Relaxed structures: GaSb

The amount of Ta in GaSb was varied, by putting it in place of one Ga atom in cells of 54, 32 and 16 atoms. In each cell the atoms and the lattice relaxed.

GaSb (F-43m), relaxed in TPSS (VASP):
{"group": "F-43m", "cell": {"a": 6.172}, "sites": [["Ga", "4a", 0, 0, 0], ["Sb", "4d", 0.25, 0.25, 0.75]]}

GaSb (F-43m), relaxed in PBE0 (our DFT code):
{"group": "F-43m", "cell": {"a": 6.133}, "sites": [["Ga", "4a", 0, 0, 0], ["Sb", "4d", 0.25, 0.25, 0.75]]}

Ta substituting for Ga in GaSb (F-43m), 3.7% Ta, spin-polarized, relaxed in r2SCAN (our DFT code):
{"group": "F-43m", "cell": {"a": 18.432}, "sites": [["Ga", "16e", 0.1665, 0.1665, 0.6665], ["Ga", "16e", 0.1667, 0.1667, 0.3333], ["Ga", "24f", 0, 0, 0.3333], ["Ga", "48h", 0.0003, 0.1675, 0.1675], ["Sb", "4c", 0.25, 0.25, 0.25], ["Sb", "16e", 0.0833, 0.0833, 0.5833], ["Sb", "16e", 0.0852, 0.0852, 0.9148], ["Sb", "24g", 0.0835, 0.25, 0.75], ["Sb", "48h", 0.0834, 0.0834, 0.2501], ["Ta", "4a", 0, 0, 0]]}

Ta substituting for Ga in GaSb (F-43m), 3.7% Ta, spin-polarized, relaxed in PBEsol (our DFT code):
{"group": "F-43m", "cell": {"a": 18.381}, "sites": [["Ga", "16e", 0.1664, 0.1664, 0.6664], ["Ga", "16e", 0.1668, 0.1668, 0.3332], ["Ga", "24f", 0, 0, 0.3335], ["Ga", "48h", 0.0008, 0.1676, 0.1676], ["Sb", "4c", 0.25, 0.25, 0.25], ["Sb", "16e", 0.0832, 0.0832, 0.5832], ["Sb", "16e", 0.0844, 0.0844, 0.9156], ["Sb", "24g", 0.0838, 0.25, 0.75], ["Sb", "48h", 0.0833, 0.0833, 0.2503], ["Ta", "4a", 0, 0, 0]]}

Ta substituting for Ga in GaSb (F-43m), 3.7% Ta, spin-polarized, relaxed in PBE0 (our DFT code):
{"group": "F-43m", "cell": {"a": 18.436}, "sites": [["Ga", "16e", 0.1665, 0.1665, 0.6665], ["Ga", "16e", 0.1667, 0.1667, 0.3333], ["Ga", "24f", 0, 0, 0.3333], ["Ga", "48h", 0.0003, 0.1675, 0.1675], ["Sb", "4c", 0.25, 0.25, 0.25], ["Sb", "16e", 0.0832, 0.0832, 0.5832], ["Sb", "16e", 0.0855, 0.0855, 0.9145], ["Sb", "24g", 0.0836, 0.25, 0.75], ["Sb", "48h", 0.0834, 0.0834, 0.2501], ["Ta", "4a", 0, 0, 0]]}

Ta substituting for Ga in GaSb (F-43m), 3.7% Ta, spin-polarized, relaxed in HSE06 (our DFT code):
{"group": "F-43m", "cell": {"a": 18.456}, "sites": [["Ga", "16e", 0.1665, 0.1665, 0.6665], ["Ga", "16e", 0.1667, 0.1667, 0.3333], ["Ga", "24f", 0, 0, 0.3333], ["Ga", "48h", 0.0003, 0.1675, 0.1675], ["Sb", "4c", 0.25, 0.25, 0.25], ["Sb", "16e", 0.0832, 0.0832, 0.5832], ["Sb", "16e", 0.0854, 0.0854, 0.9146], ["Sb", "24g", 0.0836, 0.25, 0.75], ["Sb", "48h", 0.0834, 0.0834, 0.2501], ["Ta", "4a", 0, 0, 0]]}

Ta substituting for Ga in GaSb (F-43m), 6.25% Ta, spin-polarized, relaxed in r2SCAN (our DFT code):
{"group": "I-43m", "cell": {"a": 12.303}, "sites": [["Ga", "6b", 0, 0, 0.5], ["Ga", "24g", 0, 0.2516, 0.7484], ["Sb", "8c", 0.1279, 0.1279, 0.8721], ["Sb", "24g", 0.1243, 0.1243, 0.3749], ["Ta", "2a", 0, 0, 0]]}

Ta substituting for Ga in GaSb (F-43m), 6.25% Ta, spin-polarized, relaxed in PBEsol (our DFT code):
{"group": "I-43m", "cell": {"a": 12.259}, "sites": [["Ga", "6b", 0, 0, 0.5], ["Ga", "24g", 0.0003, 0.2515, 0.2515], ["Sb", "8c", 0.1269, 0.1269, 0.8731], ["Sb", "24g", 0.1244, 0.1244, 0.375], ["Ta", "2a", 0, 0, 0]]}

Ta substituting for Ga in GaSb (F-43m), 6.25% Ta, spin-polarized, relaxed in PBE0 (our DFT code):
{"group": "I-43m", "cell": {"a": 12.305}, "sites": [["Ga", "6b", 0, 0, 0.5], ["Ga", "24g", 0, 0.2516, 0.2516], ["Sb", "8c", 0.1283, 0.1283, 0.8717], ["Sb", "24g", 0.1243, 0.1243, 0.3749], ["Ta", "2a", 0, 0, 0]]}

Ta substituting for Ga in GaSb (F-43m), 6.25% Ta, spin-polarized, relaxed in HSE06 (our DFT code):
{"group": "I-43m", "cell": {"a": 12.318}, "sites": [["Ga", "6b", 0, 0, 0.5], ["Ga", "24g", 0, 0.2516, 0.2516], ["Sb", "8c", 0.1281, 0.1281, 0.8719], ["Sb", "24g", 0.1243, 0.1243, 0.3749], ["Ta", "2a", 0, 0, 0]]}

Ta substituting for Ga in GaSb (F-43m), 12.5% Ta, spin-polarized, relaxed in r2SCAN (our DFT code):
{"group": "F-43m", "cell": {"a": 12.356}, "sites": [["Ga", "4b", 0, 0, 0.5], ["Ga", "24g", 0.0007, 0.25, 0.25], ["Sb", "16e", 0.1249, 0.1249, 0.3751], ["Sb", "16e", 0.1272, 0.1272, 0.8728], ["Ta", "4a", 0, 0, 0]]}

Ta substituting for Ga in GaSb (F-43m), 12.5% Ta, spin-polarized, relaxed in PBEsol (our DFT code):
{"group": "F-43m", "cell": {"a": 12.305}, "sites": [["Ga", "4b", 0, 0, 0.5], ["Ga", "24g", 0.0017, 0.25, 0.25], ["Sb", "16e", 0.1247, 0.1247, 0.3753], ["Sb", "16e", 0.126, 0.126, 0.874], ["Ta", "4a", 0, 0, 0]]}

Ta substituting for Ga in GaSb (F-43m), 12.5% Ta, spin-polarized, relaxed in LDA (VASP) (doubtful):
{"group": "F-43m", "cell": {"a": 12.188}, "sites": [["Ga", "4b", 0, 0, 0.5], ["Ga", "24g", 0.0016, 0.25, 0.25], ["Sb", "16e", 0.1246, 0.1246, 0.3754], ["Sb", "16e", 0.1258, 0.1258, 0.8742], ["Ta", "4a", 0, 0, 0]]}

Ta substituting for Ga in GaSb (F-43m), 12.5% Ta, spin-polarized, relaxed in TPSS (VASP):
{"group": "F-43m", "cell": {"a": 12.427}, "sites": [["Ga", "4b", 0, 0, 0.5], ["Ga", "24g", 0.0018, 0.25, 0.25], ["Sb", "16e", 0.1247, 0.1247, 0.3753], ["Sb", "16e", 0.126, 0.126, 0.874], ["Ta", "4a", 0, 0, 0]]}
